Relaxed structures: Cr2VTe4

Biaxial strain was applied to Cr2VTe4 in the (001) plane. Positive strain is tensile. Indices refer to the conventional cell of the ordered crystal (C2/m). The atoms and the rest of the lattice relaxed, so that the only stress is the imposed one.

Cr2VTe4 (C2/m), spin-polarized, relaxed in PBEsol (VASP):
{"group": "C2/m", "cell": {"a": 13.504, "b": 3.896, "c": 6.836, "beta": 119.6}, "sites": [["Cr", "4i", 0.2466, 0.5, 0.7292], ["Te", "4i", 0.1187, 0, 0.4539], ["Te", "4i", 0.13, 0.5, 0.9631], ["V", "2a", 0, 0, 0]]}

Cr2VTe4 (C2/m), -1% biaxial strain in the (001) plane, spin-polarized, relaxed in PBEsol (VASP):
{"group": "C2/m", "cell": {"a": 13.369, "b": 3.857, "c": 6.859, "beta": 119.41}, "sites": [["Cr", "4i", 0.2462, 0.5, 0.7275], ["Te", "4i", 0.1169, 0, 0.4519], ["Te", "4i", 0.131, 0.5, 0.9637], ["V", "2a", 0, 0, 0]]}

Cr2VTe4 (C2/m), -2% biaxial strain in the (001) plane, spin-polarized, relaxed in PBEsol (VASP):
{"group": "C2/m", "cell": {"a": 13.234, "b": 3.818, "c": 6.883, "beta": 119.22}, "sites": [["Cr", "4i", 0.2457, 0.5, 0.7258], ["Te", "4i", 0.1151, 0, 0.4498], ["Te", "4i", 0.132, 0.5, 0.9643], ["V", "2a", 0, 0, 0]]}

Cr2VTe4 (C2/m), -3% biaxial strain in the (001) plane, spin-polarized, relaxed in PBEsol (VASP):
{"group": "C2/m", "cell": {"a": 13.099, "b": 3.779, "c": 6.909, "beta": 119.05}, "sites": [["Cr", "4i", 0.2452, 0.5, 0.7243], ["Te", "4i", 0.1135, 0, 0.4477], ["Te", "4i", 0.1329, 0.5, 0.9646], ["V", "2a", 0, 0, 0]]}

Cr2VTe4 (C2/m), -3% biaxial strain in the (001) plane, other dimensions held, spin-polarized, relaxed in PBEsol (VASP):
{"group": "C2/m", "cell": {"a": 13.099, "b": 3.779, "c": 6.787, "beta": 118.86}, "sites": [["Cr", "4i", 0.2463, 0.5, 0.7245], ["Te", "4i", 0.1131, 0, 0.4509], ["Te", "4i", 0.1323, 0.5, 0.9634], ["V", "2a", 0, 0, 0]]}
